Relaxed structures from a DFT study of Mn on Ga's site in ZnInGaO4 (R3m)

They can include metastable forms and reference structures, such as a clean host or a free molecule. Learned potentials proposed many of the starting structures, and made any amorphous part.

A periodic cell (Ga8In9MnO36Zn9, charge +2, net moment 2 μB), relaxed in HSE06:
63
Lattice="-4.966 -8.6013 0 4.966 -8.6013 0 -1.6553 -4.7785 8.5883" pbc="T T T"
Zn -4.96 -8.607 0.002
O 1.654 -6.692 0.542
O 0.031 -15.276 0.6
O -1.626 -12.406 0.594
O 1.655 -12.426 0.64
O -3.309 -9.561 0.559
O -0.004 -9.596 0.595
O 3.311 -9.595 0.6
O -1.687 -6.679 0.607
O -0.028 -3.804 0.607
O -0.002 -17.203 2.511
Ga -0.05 -15.303 2.527
O -1.674 -14.347 2.505
O 1.659 -14.141 2.523
Ga -1.688 -12.463 2.53
O 0.17 -11.569 2.519
O 3.143 -11.573 2.525
O -3.306 -11.477 2.515
Ga -3.307 -9.561 2.518
Ga 0.016 -9.512 2.53
Ga 3.294 -9.51 2.526
O -1.648 -8.604 2.516
O 1.654 -8.582 2.505
Ga -1.6 -6.705 2.536
Ga 1.655 -6.692 2.519
O 0.021 -5.748 2.508
Ga 0.039 -3.865 2.536
Mn 1.656 -12.427 2.55
O -1.657 -18.2 4.436
O 0.032 -15.272 4.436
O -4.995 -12.411 4.45
O -1.62 -12.406 4.446
O 1.652 -12.425 4.409
O -0.001 -9.601 4.446
O -1.684 -6.674 4.45
O -3.312 -15.292 4.477
O -3.308 -9.561 4.463
In 0.006 -17.208 5.496
In -1.657 -14.333 5.522
In -3.309 -11.462 5.525
In -1.662 -8.609 5.524
In 1.65 -8.604 5.521
In 0 -5.736 5.545
In 1.654 -14.347 5.568
In -0.014 -11.463 5.59
In 3.319 -11.465 5.568
O -1.639 -16.258 6.567
O -3.307 -13.363 6.589
O 0.004 -13.385 6.593
O -4.967 -10.5 6.592
O -1.67 -10.505 6.608
O 1.661 -10.516 6.593
O -3.323 -7.653 6.592
O -0.015 -7.659 6.588
O -1.671 -4.771 6.599
Zn -1.657 -16.248 8.525
Zn -4.961 -10.515 8.542
Zn -3.308 -7.652 8.542
Zn -3.309 -19.11 8.582
Zn -3.316 -13.381 8.574
Zn -0.004 -13.387 8.582
Zn -1.666 -10.509 8.584
Zn -0.004 -7.644 8.574

A periodic cell (Ga8In9MnO36Zn9, charge +1, net moment 3 μB), relaxed in HSE06:
63
Lattice="-4.966 -8.6013 0 4.966 -8.6013 0 -1.6553 -4.7785 8.5883" pbc="T T T"
O -0.01 -15.295 0.561
O -1.628 -12.417 0.577
O 1.688 -12.448 0.637
O -3.311 -9.559 0.553
O 0.006 -9.586 0.576
O 3.306 -9.551 0.56
O -1.68 -6.692 0.584
O 1.636 -6.68 0.551
O -0.015 -3.803 0.585
O 0.006 -17.209 2.513
Ga -0.034 -15.31 2.525
O -1.671 -14.349 2.509
O 1.597 -14.293 2.519
Ga -1.647 -12.454 2.527
Mn 1.695 -12.451 2.533
O -3.293 -11.478 2.509
O 0.126 -11.539 2.514
O 3.237 -11.442 2.52
Ga -3.301 -9.565 2.52
Ga 0.029 -9.551 2.527
Ga 3.306 -9.521 2.524
O -1.64 -8.616 2.509
O 1.657 -8.582 2.508
Ga -1.652 -6.705 2.53
Ga 1.637 -6.68 2.523
O -0.014 -5.728 2.511
Ga 0.011 -3.821 2.53
O 1.686 -12.445 4.409
O -1.66 -18.157 4.473
O -3.322 -15.287 4.48
O -0.005 -15.291 4.473
O -4.977 -12.407 4.461
O -1.629 -12.413 4.46
O -3.308 -9.561 4.471
O 0.003 -9.588 4.461
O -1.676 -6.693 4.461
In 0 -17.205 5.524
In 1.649 -14.352 5.549
In -1.659 -14.336 5.537
In -3.307 -11.464 5.535
In 3.32 -11.457 5.55
In -1.658 -8.609 5.535
In 1.652 -8.6 5.537
In -0.006 -5.732 5.539
In -0.005 -11.467 5.561
O -1.65 -16.251 6.601
O -3.31 -13.369 6.592
O 0.007 -13.373 6.586
O -4.966 -10.504 6.602
O -1.664 -10.509 6.605
O 1.653 -10.524 6.587
O -3.32 -7.652 6.602
O -0.01 -7.653 6.593
O -1.668 -4.773 6.581
Zn -1.642 -16.256 8.56
Zn -3.308 -13.39 8.576
Zn -0.005 -13.37 8.573
Zn -4.981 -10.542 8.562
Zn -1.679 -10.502 8.582
Zn 1.643 -10.517 8.574
Zn -3.297 -7.622 8.562
Zn 0.007 -7.647 8.577
Zn -1.654 -4.783 8.567

A periodic cell (Ga8In9MnO36Zn9, net moment 4 μB), relaxed in HSE06:
63
Lattice="-4.966 -8.6013 0 4.966 -8.6013 0 -1.6553 -4.7785 8.5883" pbc="T T T"
Zn -0.012 -11.464 0.005
Zn -3.313 -5.751 -0.001
O -0.009 -15.295 0.548
O -1.661 -12.437 0.546
O 3.307 -9.551 0.547
O 0.006 -9.55 0.546
O 1.657 -12.428 0.613
O -3.317 -9.556 0.551
O -1.65 -6.691 0.551
O 1.653 -6.691 0.556
O 0.001 -3.831 0.551
O 0.004 -17.206 2.515
Ga -0.002 -15.303 2.522
O 1.654 -14.395 2.512
O -1.653 -14.34 2.514
Ga -1.662 -12.427 2.52
Mn 1.661 -12.429 2.518
O -3.308 -11.469 2.505
O -0.045 -11.444 2.506
O 3.36 -11.441 2.512
Ga -3.31 -9.559 2.521
Ga -0.002 -9.553 2.52
Ga 3.318 -9.552 2.521
O -1.655 -8.606 2.505
O 1.659 -8.604 2.513
Ga -1.652 -6.7 2.522
Ga 1.658 -6.694 2.525
O 0.003 -5.738 2.521
Ga 0.009 -3.823 2.522
O 1.658 -12.428 4.419
O -1.655 -18.153 4.482
O -3.306 -15.296 4.482
O -0.006 -15.298 4.483
O -4.959 -12.426 4.481
O -1.661 -12.433 4.477
O -3.311 -9.559 4.476
O 0.003 -9.551 4.477
O -1.652 -6.699 4.481
In 1.654 -14.342 5.537
In -0.006 -11.466 5.526
In 3.314 -11.465 5.536
In -0.001 -5.735 5.547
In 0 -17.206 5.554
In -1.655 -14.337 5.557
In -3.31 -11.466 5.554
In -1.658 -8.606 5.554
In 1.655 -8.605 5.557
O -1.654 -16.249 6.614
O -3.315 -13.38 6.599
O 0.012 -13.369 6.58
O -4.97 -10.51 6.609
O -1.654 -10.514 6.595
O 1.651 -10.53 6.582
O -3.317 -7.645 6.608
O -0.003 -7.643 6.599
O -1.669 -4.771 6.581
Zn -3.313 -13.382 8.577
Zn 0.002 -13.375 8.563
Zn -1.654 -10.517 8.571
Zn 1.649 -10.521 8.563
Zn -3.3 -7.639 8.587
Zn -0.002 -7.647 8.577
Zn -1.659 -4.779 8.563

A periodic cell (Ga8In9MnO36Zn9, charge +4), relaxed in HSE06:
63
Lattice="-4.966 -8.6013 0 4.966 -8.6013 0 -1.6553 -4.7785 8.5883" pbc="T T T"
Zn -4.954 -8.611 0.019
Zn -0.013 -5.73 0.003
O 1.653 -6.691 0.532
O 0.056 -15.251 0.614
O -1.602 -12.399 0.603
O -3.304 -9.563 0.558
O 0.002 -9.62 0.604
O 3.302 -9.628 0.612
O -1.707 -6.659 0.632
O -0.053 -3.798 0.631
O 1.652 -12.423 0.7
O -0.008 -17.201 2.489
Ga -0.086 -15.319 2.527
O -1.687 -14.352 2.502
O 1.666 -14.081 2.518
Ga -1.717 -12.483 2.532
O 0.212 -11.598 2.508
O 3.097 -11.61 2.517
O -3.304 -11.482 2.506
Ga -3.304 -9.563 2.512
Ga 0.018 -9.479 2.531
Ga 3.289 -9.475 2.525
O -1.641 -8.603 2.507
O 1.652 -8.57 2.501
Ga -1.559 -6.727 2.548
Ga 1.656 -6.693 2.526
O 0.035 -5.756 2.509
Ga 0.077 -3.889 2.549
Mn 1.656 -12.428 2.574
O 1.648 -12.417 4.334
O -1.66 -18.238 4.415
O 0.064 -15.25 4.416
O -5.03 -12.4 4.444
O -1.587 -12.391 4.433
O 0.003 -9.637 4.432
O -1.713 -6.648 4.442
O -3.312 -15.293 4.488
O -3.308 -9.56 4.451
In 0.007 -17.209 5.471
In -1.653 -14.329 5.514
In -3.308 -11.457 5.515
In -1.664 -8.611 5.514
In 1.649 -8.611 5.514
In 1.652 -14.371 5.625
In 3.338 -11.45 5.624
In -0.002 -5.735 5.558
In -0.039 -11.447 5.654
O -1.626 -16.265 6.545
O -3.305 -13.351 6.578
O 0.012 -13.381 6.588
O -4.954 -10.485 6.593
O -1.69 -10.494 6.617
O 1.662 -10.525 6.589
O -3.328 -7.673 6.592
O -0.023 -7.668 6.578
O -1.689 -4.76 6.607
Zn -1.672 -16.239 8.488
Zn -4.953 -10.529 8.52
Zn -3.291 -7.652 8.521
Zn -3.325 -13.38 8.567
Zn -0.003 -13.386 8.585
Zn 1.657 -10.511 8.585
Zn -0.008 -7.637 8.568

A periodic cell (Ga8In9MnO36Zn9, charge +4), relaxed in HSE06:
63
Lattice="-4.966 -8.6013 0 4.966 -8.6013 0 -1.6553 -4.7785 8.5883" pbc="T T T"
Zn -1.572 -8.549 0.01
Zn 1.65 -2.969 0.011
O -3.326 -9.551 0.184
O 1.669 -6.7 0.172
O 0.029 -15.275 0.612
O -1.616 -12.417 0.613
O 1.664 -12.431 0.638
O 0.011 -9.598 0.614
O 3.309 -9.595 0.612
O -1.693 -6.661 0.621
O -0.047 -3.809 0.622
O 0.086 -17.254 2.417
O -1.76 -14.4 2.413
O -3.306 -11.379 2.409
O -1.732 -8.653 2.409
O 1.657 -8.483 2.414
O 0.102 -5.795 2.414
Ga -0.057 -15.322 2.522
O 1.657 -14.147 2.539
Ga -1.7 -12.469 2.531
Mn 1.657 -12.428 2.538
O 0.166 -11.568 2.527
O 3.146 -11.568 2.542
Ga 0.014 -9.499 2.531
Ga 3.307 -9.495 2.522
Ga -1.596 -6.713 2.533
Ga 0.048 -3.866 2.533
Ga -3.307 -9.562 2.817
Ga 1.654 -6.692 2.841
O -1.652 -18.147 4.414
O -0.011 -15.302 4.414
O -4.951 -12.435 4.427
O -1.663 -12.429 4.426
O 1.648 -12.422 4.415
O -0.002 -9.552 4.426
O -1.641 -6.701 4.426
O -3.306 -9.562 4.631
O -3.32 -15.289 4.656
In 1.652 -14.35 5.499
In -0.009 -11.465 5.531
In 3.32 -11.461 5.499
In -0.017 -17.195 5.601
In -1.637 -14.327 5.606
In -3.313 -11.488 5.61
In -1.642 -8.592 5.611
In 1.655 -8.624 5.606
In -0.023 -5.723 5.637
O -1.639 -16.258 6.622
O -3.301 -13.356 6.636
O 0.019 -13.384 6.571
O -5.001 -10.524 6.6
O -1.637 -10.525 6.616
O 1.668 -10.529 6.57
O -0.017 -7.667 6.637
O -3.319 -7.611 6.6
O -1.696 -4.757 6.568
Zn -3.204 -19.059 8.536
Zn -0.006 -19.111 8.547
Zn 1.648 -16.247 8.547
Zn 0.004 -13.502 8.538
Zn 3.203 -13.32 8.531
Zn -1.645 -16.255 8.57
Zn -1.748 -10.462 8.572

A periodic cell (Ga8In9MnO36Zn9, charge +4), relaxed in DD-RSH-CAM:
63
Lattice="-4.966 -8.6013 0 4.966 -8.6013 0 -1.6553 -4.7785 8.5883" pbc="T T T"
O 1.655 -6.691 0.543
O 0.037 -15.276 0.609
O -1.615 -12.407 0.602
O 1.662 -12.429 0.648
O -3.301 -9.564 0.558
O 0.004 -9.602 0.603
O 3.313 -9.598 0.61
O -1.686 -6.674 0.615
O -0.03 -3.805 0.614
O -0.006 -17.204 2.486
Ga -0.062 -15.3 2.539
O -1.692 -14.353 2.49
O 1.653 -14.119 2.522
Ga -1.696 -12.47 2.535
O 0.184 -11.579 2.522
O 3.121 -11.579 2.524
O -3.318 -11.475 2.493
Ga -3.311 -9.558 2.519
Ga 0.016 -9.502 2.539
Ga 3.282 -9.505 2.542
O -1.655 -8.598 2.496
O 1.649 -8.568 2.493
O 0.017 -5.747 2.497
Mn 1.651 -12.425 2.566
Ga -1.601 -6.699 2.555
Ga 1.642 -6.687 2.56
Ga 0.029 -3.871 2.555
O -1.649 -18.2 4.437
O 0.035 -15.281 4.434
O -1.623 -12.409 4.443
O 1.656 -12.427 4.394
O 0 -9.599 4.445
O -3.314 -15.291 4.498
O -4.992 -12.41 4.454
O -3.299 -9.569 4.459
O -1.684 -6.675 4.452
In 0.005 -17.208 5.5
In -1.651 -14.34 5.53
In -3.315 -11.472 5.523
In -1.655 -8.599 5.519
In 1.659 -8.607 5.529
In 1.659 -14.345 5.558
In -0.001 -11.469 5.566
In 3.319 -11.469 5.559
In -0.003 -5.736 5.561
O -1.635 -16.26 6.565
O -3.303 -13.36 6.583
O 0.01 -13.38 6.582
O -4.966 -10.5 6.585
O -1.666 -10.507 6.602
O 1.66 -10.523 6.583
O -3.321 -7.653 6.583
O -0.014 -7.664 6.583
O -1.676 -4.767 6.592
Zn -1.644 -16.255 8.528
Zn -4.964 -10.506 8.544
Zn -3.317 -7.652 8.544
Zn -3.3 -19.107 8.573
Zn -3.309 -13.382 8.572
Zn -0.001 -13.392 8.575
Zn -1.674 -10.501 8.585
Zn 0.003 -7.647 8.57
Zn -1.651 -4.783 8.585

A periodic cell (Ga8In9MnO36Zn9, charge +2, net moment 2 μB), relaxed in DD-RSH-CAM:
63
Lattice="-4.966 -8.6013 0 4.966 -8.6013 0 -1.6553 -4.7785 8.5883" pbc="T T T"
Zn -4.959 -8.607 0.002
O 0.025 -15.279 0.609
O -1.632 -12.411 0.605
O -3.311 -9.56 0.573
O -0.002 -9.587 0.605
O 3.31 -9.588 0.609
O -1.68 -6.681 0.616
O 1.656 -6.693 0.554
O -0.022 -3.809 0.615
O 1.655 -12.425 0.652
O -0.002 -17.203 2.51
Ga -0.06 -15.309 2.532
O -1.678 -14.35 2.504
O 1.662 -14.184 2.52
Ga -1.701 -12.472 2.534
Mn 1.656 -12.427 2.544
O 3.182 -11.554 2.522
O -3.307 -11.477 2.515
O 0.13 -11.547 2.515
Ga -3.308 -9.561 2.526
Ga 0.016 -9.497 2.534
Ga 3.294 -9.498 2.531
O -1.648 -8.602 2.516
O 1.655 -8.578 2.504
Ga -1.588 -6.71 2.539
Ga 1.657 -6.693 2.524
O 0.028 -5.752 2.507
Ga 0.05 -3.874 2.539
O -1.658 -18.19 4.438
O 0.023 -15.277 4.438
O -4.988 -12.416 4.45
O -1.63 -12.413 4.446
O 1.651 -12.424 4.398
O 0.001 -9.589 4.446
O -1.675 -6.678 4.45
O -3.311 -15.293 4.479
O -3.309 -9.56 4.467
In 0.005 -17.207 5.499
In -1.658 -14.334 5.524
In -3.31 -11.462 5.523
In -1.662 -8.608 5.523
In 1.651 -8.602 5.524
In 0.001 -5.736 5.544
In 1.654 -14.349 5.553
In -0.017 -11.461 5.572
In 3.321 -11.464 5.553
O -1.64 -16.257 6.566
O -3.309 -13.364 6.58
O 0.008 -13.381 6.574
O -4.969 -10.502 6.587
O -1.667 -10.507 6.593
O 1.659 -10.521 6.574
O -0.015 -7.657 6.579
O -3.322 -7.65 6.586
O -1.674 -4.769 6.582
Zn -1.664 -16.244 8.537
Zn -3.32 -13.383 8.579
Zn -0.002 -13.384 8.579
Zn -4.962 -10.522 8.551
Zn -1.661 -10.512 8.583
Zn 1.655 -10.513 8.579
Zn -3.301 -7.647 8.55
Zn -0.004 -7.64 8.579

A periodic cell (Ga8In9MnO36Zn9, charge +1, net moment 3 μB), relaxed in DD-RSH-CAM:
63
Lattice="-4.966 -8.6013 0 4.966 -8.6013 0 -1.6553 -4.7785 8.5883" pbc="T T T"
O -0.01 -15.296 0.571
O -1.631 -12.419 0.59
O 1.686 -12.446 0.65
O -3.311 -9.559 0.565
O 0.007 -9.583 0.589
O 3.307 -9.55 0.571
O -1.677 -6.692 0.594
O 1.639 -6.682 0.562
O -0.013 -3.807 0.595
O 0.005 -17.208 2.514
Ga -0.035 -15.31 2.529
O -1.672 -14.351 2.509
O 1.593 -14.296 2.517
Ga -1.657 -12.461 2.531
Mn 1.696 -12.451 2.534
O -3.295 -11.477 2.509
O 0.126 -11.54 2.512
O 3.237 -11.437 2.517
Ga -3.303 -9.564 2.525
Ga 0.03 -9.54 2.531
Ga 3.306 -9.52 2.529
O -1.642 -8.615 2.509
O 1.658 -8.58 2.509
Ga -1.651 -6.705 2.533
Ga 1.638 -6.681 2.527
O -0.012 -5.729 2.512
Ga 0.012 -3.823 2.533
O 1.686 -12.445 4.402
O -1.659 -18.155 4.474
O -3.322 -15.287 4.48
O -0.007 -15.294 4.474
O -4.976 -12.408 4.459
O -1.631 -12.414 4.456
O -3.309 -9.56 4.472
O 0.002 -9.585 4.457
O -1.675 -6.694 4.46
In -0.001 -17.205 5.522
In 1.649 -14.353 5.54
In -1.658 -14.337 5.53
In -3.309 -11.464 5.529
In 3.321 -11.457 5.541
In -1.659 -8.609 5.53
In 1.653 -8.601 5.531
In -0.006 -5.732 5.533
In -0.007 -11.466 5.551
O -1.652 -16.25 6.595
O -3.309 -13.37 6.581
O 0.009 -13.371 6.572
O -4.967 -10.506 6.595
O -1.663 -10.51 6.592
O 1.651 -10.527 6.574
O -3.319 -7.65 6.594
O -0.008 -7.653 6.582
O -1.668 -4.772 6.568
Zn -1.649 -16.252 8.565
Zn -4.961 -16.247 8.582
Zn -3.31 -13.389 8.581
Zn -0.002 -13.371 8.575
Zn -4.98 -10.546 8.569
Zn -1.674 -10.505 8.585
Zn 1.645 -10.519 8.576
Zn -3.293 -7.621 8.568
Zn -1.654 -4.782 8.57

A periodic cell (Ga8In9MnO36Zn9, net moment 4 μB), relaxed in DD-RSH-CAM:
63
Lattice="-4.966 -8.6013 0 4.966 -8.6013 0 -1.6553 -4.7785 8.5883" pbc="T T T"
Zn -0.013 -11.464 0.008
Zn -3.313 -5.75 0.003
Zn -1.645 -2.861 0.002
O -0.009 -15.295 0.559
O -1.661 -12.436 0.557
O 1.656 -12.427 0.625
O -3.316 -9.556 0.562
O 3.307 -9.551 0.558
O 0.006 -9.549 0.557
O -1.649 -6.691 0.562
O 1.653 -6.691 0.567
O 0.002 -3.831 0.562
O 0.004 -17.207 2.515
Ga -0.003 -15.306 2.527
O 1.655 -14.401 2.511
O -1.652 -14.34 2.514
Ga -1.664 -12.426 2.524
Mn 1.66 -12.429 2.524
O -3.309 -11.468 2.504
O -0.051 -11.441 2.505
O 3.365 -11.438 2.511
Ga -3.31 -9.559 2.526
Ga -0.005 -9.551 2.524
Ga 3.32 -9.55 2.526
O -1.656 -8.606 2.504
O 1.659 -8.604 2.513
Ga -1.652 -6.703 2.526
Ga 1.659 -6.694 2.529
O 0.003 -5.738 2.52
Ga 0.011 -3.822 2.526
O 1.658 -12.428 4.419
O -1.655 -18.153 4.483
O -3.306 -15.296 4.481
O -0.006 -15.298 4.484
O -4.96 -12.426 4.481
O -1.66 -12.433 4.477
O -3.312 -9.559 4.476
O 0.003 -9.552 4.477
O -1.652 -6.698 4.481
In 0 -17.206 5.546
In -1.656 -14.336 5.548
In 1.654 -14.342 5.529
In -3.31 -11.467 5.545
In -0.006 -11.466 5.52
In 3.314 -11.466 5.529
In -1.657 -8.606 5.545
In 1.655 -8.604 5.548
In 0 -5.736 5.538
O -1.656 -16.248 6.602
O -3.315 -13.38 6.588
O 0.01 -13.37 6.57
O -4.97 -10.511 6.598
O -1.656 -10.514 6.584
O 1.651 -10.529 6.571
O -3.316 -7.646 6.597
O -0.003 -7.644 6.588
O -1.668 -4.772 6.571
Zn -3.313 -13.382 8.58
Zn 0.002 -13.374 8.567
Zn -1.653 -10.517 8.574
Zn 1.649 -10.521 8.567
Zn -0.001 -7.647 8.58
Zn -1.659 -4.779 8.567

A periodic cell (Ga8In9MnO36Zn9, charge +4), relaxed in DD-RSH-CAM:
63
Lattice="-4.966 -8.6013 0 4.966 -8.6013 0 -1.6553 -4.7785 8.5883" pbc="T T T"
Zn -1.562 -8.542 0.011
Zn 1.649 -2.982 0.012
O 1.666 -6.699 0.145
O -3.325 -9.551 0.165
O 0.023 -15.271 0.619
O -1.62 -12.425 0.624
O 0.015 -9.591 0.625
O 3.303 -9.591 0.619
O -1.685 -6.66 0.628
O -0.043 -3.817 0.629
O 1.663 -12.431 0.659
O 0.088 -17.255 2.409
O -1.763 -14.405 2.423
O -3.31 -11.378 2.407
O -1.736 -8.65 2.408
O 1.66 -8.477 2.423
O 0.112 -5.801 2.423
Ga -0.066 -15.326 2.527
O 1.66 -14.183 2.539
Ga -1.71 -12.477 2.535
Mn 1.659 -12.429 2.539
O 0.137 -11.551 2.526
O 3.18 -11.552 2.541
Ga 0.016 -9.486 2.535
Ga 3.307 -9.485 2.527
Ga -1.588 -6.714 2.537
Ga 0.053 -3.873 2.537
Ga -3.311 -9.559 2.819
Ga 1.66 -6.694 2.864
O -1.648 -18.143 4.415
O -0.012 -15.308 4.416
O -4.949 -12.435 4.429
O -1.668 -12.431 4.424
O 1.648 -12.423 4.4
O -0.003 -9.547 4.424
O -1.639 -6.702 4.428
O -3.313 -9.558 4.627
O -3.319 -15.289 4.672
In 1.653 -14.351 5.496
In -0.01 -11.464 5.517
In 3.32 -11.462 5.495
In -0.022 -17.192 5.606
In -1.633 -14.329 5.608
In -3.314 -11.486 5.606
In -1.644 -8.592 5.606
In 1.659 -8.626 5.608
In -0.027 -5.721 5.64
O -1.64 -16.257 6.628
O -3.298 -13.355 6.628
O 0.019 -13.384 6.555
O -5 -10.523 6.596
O -1.64 -10.523 6.591
O 1.668 -10.529 6.555
O -0.017 -7.671 6.628
O -3.32 -7.613 6.596
O -1.698 -4.755 6.555
Zn -3.195 -19.056 8.529
Zn 0.006 -13.511 8.531
Zn 3.19 -13.312 8.535
Zn -1.651 -16.251 8.586
Zn -4.971 -10.518 8.556
Zn -1.753 -10.459 8.562
Zn -3.31 -7.641 8.556
